Relaxed structures: RuIr3Ni2Si3

A uniaxial stress strained RuIr3Ni2Si3 along [0001]. Positive strain is tensile. Indices refer to the conventional cell of the ordered crystal (P3m1). The atoms and the rest of the lattice relaxed, so that the only stress is the imposed one.

RuIr3Ni2Si3 (P3m1), -1% uniaxial strain along [0001], relaxed in r2SCAN (VASP):
{"group": "P3m1", "cell": {"a": 3.864, "c": 9.871}, "sites": [["Ir", "1b", "1/3", "2/3", 0.0715], ["Ir", "1b", "1/3", "2/3", 0.6048], ["Ir", "1c", "2/3", "1/3", 0.4392], ["Ni", "1a", 0, 0, 0.907], ["Ni", "1c", "2/3", "1/3", 0.7589], ["Ru", "1b", "1/3", "2/3", 0.3377], ["Si", "1a", 0, 0, 0.2164], ["Si", "1a", 0, 0, 0.6777], ["Si", "1c", "2/3", "1/3", 0.9868]]}

RuIr3Ni2Si3 (P3m1), -1% uniaxial strain along [0001], relaxed in PBEsol (VASP):
{"group": "P3m1", "cell": {"a": 3.863, "c": 9.76}, "sites": [["Ir", "1b", "1/3", "2/3", 0.0712], ["Ir", "1b", "1/3", "2/3", 0.6049], ["Ir", "1c", "2/3", "1/3", 0.4409], ["Ni", "1a", 0, 0, 0.9072], ["Ni", "1c", "2/3", "1/3", 0.7572], ["Ru", "1b", "1/3", "2/3", 0.338], ["Si", "1a", 0, 0, 0.2174], ["Si", "1a", 0, 0, 0.6758], ["Si", "1c", "2/3", "1/3", 0.9873]]}

RuIr3Ni2Si3 (P3m1), -2% uniaxial strain along [0001], relaxed in r2SCAN (VASP):
{"group": "P3m1", "cell": {"a": 3.876, "c": 9.771}, "sites": [["Ir", "1b", "1/3", "2/3", 0.0704], ["Ir", "1b", "1/3", "2/3", 0.6057], ["Ir", "1c", "2/3", "1/3", 0.44], ["Ni", "1a", 0, 0, 0.9071], ["Ni", "1c", "2/3", "1/3", 0.7583], ["Ru", "1b", "1/3", "2/3", 0.3375], ["Si", "1a", 0, 0, 0.2169], ["Si", "1a", 0, 0, 0.6767], ["Si", "1c", "2/3", "1/3", 0.9874]]}

RuIr3Ni2Si3 (P3m1), -2% uniaxial strain along [0001], relaxed in PBEsol (VASP):
{"group": "P3m1", "cell": {"a": 3.876, "c": 9.661}, "sites": [["Ir", "1b", "1/3", "2/3", 0.0698], ["Ir", "1b", "1/3", "2/3", 0.606], ["Ir", "1c", "2/3", "1/3", 0.4419], ["Ni", "1a", 0, 0, 0.9072], ["Ni", "1c", "2/3", "1/3", 0.7567], ["Ru", "1b", "1/3", "2/3", 0.3377], ["Si", "1a", 0, 0, 0.2181], ["Si", "1a", 0, 0, 0.6744], ["Si", "1c", "2/3", "1/3", 0.9881]]}

RuIr3Ni2Si3 (P3m1), -3% uniaxial strain along [0001], relaxed in r2SCAN (VASP):
{"group": "P3m1", "cell": {"a": 3.889, "c": 9.671}, "sites": [["Ir", "1b", "1/3", "2/3", 0.069], ["Ir", "1b", "1/3", "2/3", 0.6067], ["Ir", "1c", "2/3", "1/3", 0.441], ["Ni", "1a", 0, 0, 0.9072], ["Ni", "1c", "2/3", "1/3", 0.7576], ["Ru", "1b", "1/3", "2/3", 0.3372], ["Si", "1a", 0, 0, 0.2178], ["Si", "1a", 0, 0, 0.6754], ["Si", "1c", "2/3", "1/3", 0.9881]]}

RuIr3Ni2Si3 (P3m1), -3% uniaxial strain along [0001], relaxed in PBEsol (VASP):
{"group": "P3m1", "cell": {"a": 3.89, "c": 9.563}, "sites": [["Ir", "1b", "1/3", "2/3", 0.0682], ["Ir", "1b", "1/3", "2/3", 0.6072], ["Ir", "1c", "2/3", "1/3", 0.4429], ["Ni", "1a", 0, 0, 0.9072], ["Ni", "1c", "2/3", "1/3", 0.7561], ["Ru", "1b", "1/3", "2/3", 0.3373], ["Si", "1a", 0, 0, 0.2193], ["Si", "1a", 0, 0, 0.6728], ["Si", "1c", "2/3", "1/3", 0.989]]}

RuIr3Ni2Si3 (P3m1), -3% uniaxial strain along [0001], other dimensions held, relaxed in r2SCAN (VASP):
{"group": "P3m1", "cell": {"a": 3.852, "c": 9.671}, "sites": [["Ir", "1b", "1/3", "2/3", 0.0696], ["Ir", "1b", "1/3", "2/3", 0.6064], ["Ir", "1c", "2/3", "1/3", 0.4412], ["Ni", "1a", 0, 0, 0.907], ["Ni", "1c", "2/3", "1/3", 0.7585], ["Ru", "1b", "1/3", "2/3", 0.337], ["Si", "1a", 0, 0, 0.2163], ["Si", "1a", 0, 0, 0.6763], ["Si", "1c", "2/3", "1/3", 0.9877]]}

RuIr3Ni2Si3 (P3m1), -3% uniaxial strain along [0001], other dimensions held, relaxed in PBEsol (VASP):
{"group": "P3m1", "cell": {"a": 3.85, "c": 9.563}, "sites": [["Ir", "1b", "1/3", "2/3", 0.0689], ["Ir", "1b", "1/3", "2/3", 0.6069], ["Ir", "1c", "2/3", "1/3", 0.4429], ["Ni", "1a", 0, 0, 0.9069], ["Ni", "1c", "2/3", "1/3", 0.7571], ["Ru", "1b", "1/3", "2/3", 0.3372], ["Si", "1a", 0, 0, 0.2176], ["Si", "1a", 0, 0, 0.674], ["Si", "1c", "2/3", "1/3", 0.9885]]}
